Relaxed structures: ThSiO4

One point defect at a time was put into ThSiO4: O vacancy; Th vacancy; O interstitial. The perfect cell has 36 atoms. Its lattice was held, and the atoms relaxed.

ThSiO4 (I41/amd), relaxed in r2SCAN+D4:
{"group": "I4_1/amd", "origin": 2, "cell": {"a": 7.134, "c": 6.321}, "sites": [["O", "16h", 0, 0.0735, 0.71], ["Si", "4a", 0, 0.25, 0.875], ["Th", "4b", 0, 0.25, 0.375]]}

A neutral O vacancy in ThSiO4 (I41/amd), 36-atom cell, relaxed in r2SCAN:
35
Lattice="-7.1512 0 0 0 -7.1512 0 -3.5756 -3.5756 9.4918" pbc="T T T"
Th -3.584 -3.576 0.002
Si -6.981 -7.151 0.074
O -5.89 -3.576 0.534
O -1.267 -3.576 0.542
O -1.228 -7.151 1.055
Th -3.509 -7.151 1.568
Si -7.15 -3.576 1.577
O -3.576 -4.839 2.12
O -3.576 -2.312 2.12
O -7.139 -4.842 2.62
O -7.139 -2.31 2.62
Th -7.174 -7.151 3.165
Si -3.578 -3.576 3.173
O -4.843 -7.151 3.637
O -2.331 -7.151 3.692
O -4.843 -3.576 4.209
O -2.313 -3.576 4.209
Si -3.609 -7.151 4.728
Th -7.154 -3.576 4.746
O -7.16 -8.407 5.275
O -7.16 -5.895 5.275
O -3.612 -8.411 5.768
O -3.612 -5.891 5.768
Si -7.163 -7.151 6.327
Th -3.589 -3.576 6.37
O -8.416 -3.576 6.862
O -5.907 -3.576 6.871
O -8.423 -7.151 7.368
O -5.909 -7.151 7.376
Th -3.586 -7.151 7.908
Si -7.167 -3.576 7.912
O -3.558 -9.465 8.447
O -3.558 -4.837 8.447
O -7.17 -9.474 8.97
O -7.17 -4.829 8.97

A neutral O vacancy in ThSiO4 (I41/amd), 36-atom cell, relaxed in PBEsol:
35
Lattice="-7.1298 0 0 0 -7.1298 0 -3.5649 -3.5649 9.4523" pbc="T T T"
Th -3.575 -3.565 0.003
Si -6.941 -7.13 0.077
O -5.865 -3.565 0.521
O -1.271 -3.565 0.53
O -1.225 -7.13 1.06
Th -3.49 -7.13 1.56
Si -7.129 -3.565 1.57
O -3.565 -4.832 2.101
O -3.565 -2.298 2.101
O -7.116 -4.836 2.618
O -7.116 -2.294 2.618
Th -7.154 -7.13 3.155
Si -3.567 -3.565 3.161
O -4.836 -7.13 3.603
O -2.316 -7.13 3.669
O -4.837 -3.565 4.203
O -2.299 -3.565 4.204
Si -3.602 -7.13 4.707
Th -7.133 -3.565 4.726
O -7.139 -8.389 5.242
O -7.139 -5.871 5.242
O -3.606 -8.393 5.754
O -3.606 -5.866 5.754
Si -7.143 -7.13 6.302
Th -3.581 -3.565 6.346
O -8.4 -3.565 6.821
O -5.886 -3.565 6.833
O -8.405 -7.13 7.349
O -5.886 -7.13 7.358
Th -3.576 -7.13 7.875
Si -7.15 -3.565 7.88
O -3.543 -9.429 8.401
O -3.543 -4.83 8.401
O -7.153 -9.438 8.945
O -7.153 -4.821 8.945

A neutral O vacancy in ThSiO4 (I41/amd), 36-atom cell, relaxed in r2SCAN+D4:
35
Lattice="-7.1341 0 0 0 -7.1341 0 -3.567 -3.567 9.4818" pbc="T T T"
Th -3.576 -3.567 0.001
Si -6.961 -7.134 0.076
O -5.874 -3.567 0.534
O -1.266 -3.567 0.542
O -1.226 -7.134 1.052
Th -3.506 -7.134 1.565
Si -7.133 -3.567 1.575
O -3.568 -4.83 2.118
O -3.568 -2.304 2.118
O -7.121 -4.832 2.616
O -7.121 -2.302 2.616
Th -7.159 -7.134 3.16
Si -3.569 -3.567 3.169
O -4.835 -7.134 3.633
O -2.325 -7.134 3.688
O -4.833 -3.567 4.205
O -2.305 -3.567 4.203
Si -3.602 -7.134 4.723
Th -7.136 -3.567 4.74
O -7.144 -8.389 5.27
O -7.144 -5.879 5.27
O -3.604 -8.393 5.762
O -3.604 -5.875 5.762
Si -7.146 -7.134 6.32
Th -3.579 -3.567 6.364
O -8.397 -3.567 6.854
O -5.89 -3.567 6.866
O -8.405 -7.134 7.36
O -5.893 -7.134 7.368
Th -3.577 -7.134 7.9
Si -7.149 -3.567 7.904
O -3.546 -9.441 8.441
O -3.546 -4.828 8.441
O -7.154 -9.449 8.96
O -7.154 -4.819 8.96

A neutral Th vacancy in ThSiO4 (I41/amd), 36-atom cell, spin-polarized, relaxed in r2SCAN:
{"group": "I-4m2", "cell": {"a": 7.151, "c": 18.984}, "sites": [["O", "8i", 0, 0.1749, 0.5557], ["O", "8i", 0, 0.176, 0.2221], ["O", "8i", 0, 0.1791, 0.8844], ["O", "8i", 0, 0.3229, 0.3578], ["O", "8i", 0, 0.3239, 0.6949], ["O", "8i", 0, 0.3407, 0.0289], ["Si", "2b", 0, 0, 0.5], ["Si", "2d", 0, 0.5, 0.75], ["Si", "4e", 0, 0, 0.1673], ["Si", "4f", 0, 0.5, 0.0892], ["Th", "2c", 0, 0.5, 0.25], ["Th", "4e", 0, 0, 0.3336], ["Th", "4f", 0, 0.5, 0.581]]}

A neutral Th vacancy in ThSiO4 (I41/amd), 36-atom cell, spin-polarized, relaxed in PBEsol:
{"group": "I-4m2", "cell": {"a": 7.13, "c": 18.905}, "sites": [["O", "8i", 0, 0.1756, 0.5564], ["O", "8i", 0, 0.177, 0.2221], ["O", "8i", 0, 0.1853, 0.8837], ["O", "8i", 0, 0.3216, 0.3573], ["O", "8i", 0, 0.322, 0.6949], ["O", "8i", 0, 0.3389, 0.0285], ["Si", "2b", 0, 0, 0.5], ["Si", "2d", 0, 0.5, 0.75], ["Si", "4e", 0, 0, 0.1657], ["Si", "4f", 0, 0.5, 0.089], ["Th", "2c", 0, 0.5, 0.25], ["Th", "4e", 0, 0, 0.3329], ["Th", "4f", 0, 0.5, 0.5818]]}

A neutral Th vacancy in ThSiO4 (I41/amd), 36-atom cell, spin-polarized, relaxed in r2SCAN+D4:
{"group": "I-4m2", "cell": {"a": 7.134, "c": 18.964}, "sites": [["O", "8i", 0, 0.1752, 0.5557], ["O", "8i", 0, 0.1762, 0.2219], ["O", "8i", 0, 0.179, 0.8848], ["O", "8i", 0, 0.3226, 0.3578], ["O", "8i", 0, 0.3237, 0.6949], ["O", "8i", 0, 0.34, 0.029], ["Si", "2b", 0, 0, 0.5], ["Si", "2d", 0, 0.5, 0.75], ["Si", "4e", 0, 0, 0.1671], ["Si", "4f", 0, 0.5, 0.0891], ["Th", "2c", 0, 0.5, 0.25], ["Th", "4e", 0, 0, 0.3335], ["Th", "4f", 0, 0.5, 0.5809]]}

A neutral O interstitial in ThSiO4 (I41/amd), 36-atom cell, relaxed in r2SCAN:
37
Lattice="-7.1512 0 0 0 -7.1512 0 -3.5756 -3.5756 9.4918" pbc="T T T"
Th -3.597 -3.563 0.009
O -1.282 -3.567 0.535
O -5.927 -3.629 0.556
O -5.865 -6.698 0.761
O -1.222 -7.167 1.066
O -5.729 -0.9 1.365
Th -3.522 -7.152 1.6
Si -7.193 -3.617 1.602
O -3.577 -4.83 2.113
O -3.502 -2.315 2.127
O -7.19 -4.89 2.634
O -7.251 -2.399 2.698
Th -7.099 -7.203 3.187
Si -3.567 -3.575 3.155
O -4.799 -7.052 3.726
O -2.278 -7.132 3.703
O -2.328 -3.596 4.224
O -4.843 -3.546 4.182
Si -3.534 -7.09 4.752
Th -7.169 -3.618 4.753
O -7.131 -8.424 5.295
O -7.175 -5.912 5.29
O -3.56 -8.354 5.786
O -3.527 -5.837 5.804
Si -7.16 -7.163 6.34
Th -3.587 -3.511 6.277
O -5.898 -3.605 6.835
O -8.424 -3.525 6.895
O -8.421 -7.17 7.386
O -5.897 -7.117 7.377
Th -3.598 -7.079 7.91
Si -7.136 -3.554 7.909
O -3.783 -9.38 8.361
O -3.586 -4.756 8.416
O -7.051 -9.445 8.947
O -7.126 -4.815 8.952
Si -3.706 -10.623 9.383

A neutral O interstitial in ThSiO4 (I41/amd), 36-atom cell, relaxed in PBEsol:
37
Lattice="-7.1298 0 0 0 -7.1298 0 -3.5649 -3.5649 9.4523" pbc="T T T"
Th -3.583 -3.555 0.007
O -5.9 -3.618 0.541
O -1.283 -3.552 0.52
O -5.845 -6.664 0.786
O -1.232 -7.147 1.072
O -5.724 -0.9 1.36
Th -3.52 -7.135 1.592
Si -7.169 -3.601 1.594
O -3.565 -4.826 2.092
O -3.494 -2.304 2.105
O -7.169 -4.876 2.635
O -7.227 -2.379 2.695
Si -3.557 -3.568 3.142
Th -7.079 -7.176 3.168
O -2.265 -7.114 3.674
O -4.792 -7.028 3.7
O -2.313 -3.585 4.215
O -4.835 -3.539 4.176
Si -3.522 -7.068 4.732
Th -7.145 -3.603 4.733
O -7.108 -8.405 5.26
O -7.155 -5.886 5.256
O -3.55 -8.336 5.773
O -3.514 -5.813 5.79
Si -7.138 -7.141 6.312
Th -3.574 -3.502 6.252
O -5.871 -3.596 6.798
O -8.405 -3.513 6.854
O -8.402 -7.151 7.365
O -5.871 -7.095 7.356
Th -3.584 -7.06 7.876
Si -7.114 -3.546 7.876
O -3.768 -9.347 8.318
O -3.567 -4.751 8.372
O -7.032 -9.413 8.922
O -7.109 -4.811 8.924
Si -3.695 -10.595 9.349

A neutral O interstitial in ThSiO4 (I41/amd), 36-atom cell, relaxed in r2SCAN+D4:
37
Lattice="-7.1341 0 0 0 -7.1341 0 -3.567 -3.567 9.4818" pbc="T T T"
Th -3.589 -3.554 0.009
O -1.282 -3.558 0.534
O -5.912 -3.622 0.557
O -5.848 -6.678 0.76
O -1.219 -7.151 1.066
O -5.715 -0.901 1.358
Th -3.512 -7.134 1.598
Si -7.177 -3.609 1.601
O -3.569 -4.82 2.111
O -3.492 -2.307 2.125
O -7.175 -4.881 2.63
O -7.236 -2.392 2.694
Th -7.081 -7.188 3.183
Si -3.559 -3.566 3.152
O -2.27 -7.115 3.7
O -4.788 -7.034 3.722
O -2.322 -3.588 4.219
O -4.835 -3.536 4.176
Si -3.525 -7.072 4.747
Th -7.152 -3.61 4.749
O -7.113 -8.407 5.29
O -7.159 -5.897 5.285
O -3.552 -8.334 5.779
O -3.518 -5.82 5.797
Si -7.143 -7.147 6.333
Th -3.579 -3.502 6.271
O -5.882 -3.599 6.828
O -8.407 -3.514 6.89
O -8.403 -7.155 7.378
O -5.881 -7.099 7.369
Th -3.589 -7.061 7.902
Si -7.118 -3.546 7.901
O -3.777 -9.355 8.353
O -3.574 -4.746 8.408
O -7.03 -9.421 8.937
O -7.109 -4.806 8.942
Si -3.696 -10.597 9.375
